Relaxed structures: Fe2CoPdNi4

In Fe2CoPdNi4, every Co atom was replaced by Mn, Ir or Pt. Each began in the structure of Fe2CoPdNi4, and the atoms and the lattice relaxed within its symmetry.

Fe2PtPdNi4 (Pmmm), held on the lattice of Fe2CoPdNi4, spin-polarized, relaxed in PBEsol:
{"group": "Pmmm", "cell": {"a": 3.526, "b": 3.605, "c": 7.052}, "sites": [["Fe", "2q", 0, 0, 0.2309], ["Ni", "1b", 0.5, 0, 0], ["Ni", "1e", 0, 0.5, 0], ["Ni", "2t", 0.5, 0.5, 0.2344], ["Pd", "1g", 0, 0.5, 0.5], ["Pt", "1d", 0.5, 0, 0.5]]}
